Crystal record: Ac4N2O2BrCl (Cm)

Ac4N2O2BrCl was derived from Ac2NOCl (P3m1) by replacing 50% of the Cl by Br in an ordered pattern.

How was it computed?
r2SCAN: meta-GGA DFT (our DFT code), gave the structure
HSE06: hybrid DFT (VASP), at the r2SCAN geometry
PBEsol: plane-wave DFT (our DFT code), relaxed for itself

Computing times, on virtual CPUs of a shared AMD EPYC server
Method | k-points | One run
r2SCAN (our DFT code) | 7×7×7 | 3.6 min on 2 CPUs
PBEsol (our DFT code) | 7×7×7 | 4.2 min on 2 CPUs
r2SCAN+D3(BJ)-ATM (our DFT code) | 7×7×7 | 3.9 min on 2 CPUs
HSE06 (VASP) | 4×4×4 | not given
HSE12 (VASP) | 4×4×4 | not given
One run is the wall time to compute the 10-atom cell from scratch, at fixed geometry with those k-points, plus any analysis of its bands, orbitals and charges, which differs between methods.

Spin-orbit coupling is left out of the properties listed below, though the crystal holds Ac. The formation energy's elemental references include the Br2 molecule.

What does the calculation predict?
Property | r2SCAN | HSE06 | PBEsol
Band gap (eV) | 2.02 | 2.66 | 1.59
Formation energy (eV/atom) | −2.617 | n/a | −2.387
Volume per atom (Å³) | 24.10 | n/a | 23.23
Mean static permittivity | 12.0 | n/a | 12.5
Harmonic-mean electron mass (m_e) | 0.344 | n/a | n/a

In r2SCAN the gap is indirect; the conduction edge is mainly Ac s and Ac f.

What is known of its stability?
At 0 K, r2SCAN finds no imaginary vibration at the zone centre. Its r2SCAN energy of mixing from Ac2NOCl and Ac2NOBr in the P3m1 structure is +4 meV/atom.

Where are the atoms?
The crystal is monoclinic (Cm). Its primitive cell in extended XYZ format, in Å:
10
Lattice="-4.2365 0 0 0 7.3371 0.0004 2.1183 -3.6689 -7.7532" pbc="T T T"
N -2.118 -1.222 -7.128
N 0 2.445 -7.126
O -2.118 3.67 -5.138
O 0 -0.002 -5.142
Br 0 4.893 -2.392
Cl -2.118 1.221 -2.437
Ac -2.118 3.675 -7.729
Ac 0 -0.007 -7.727
Ac -2.118 -1.214 -4.73
Ac 0 2.437 -4.722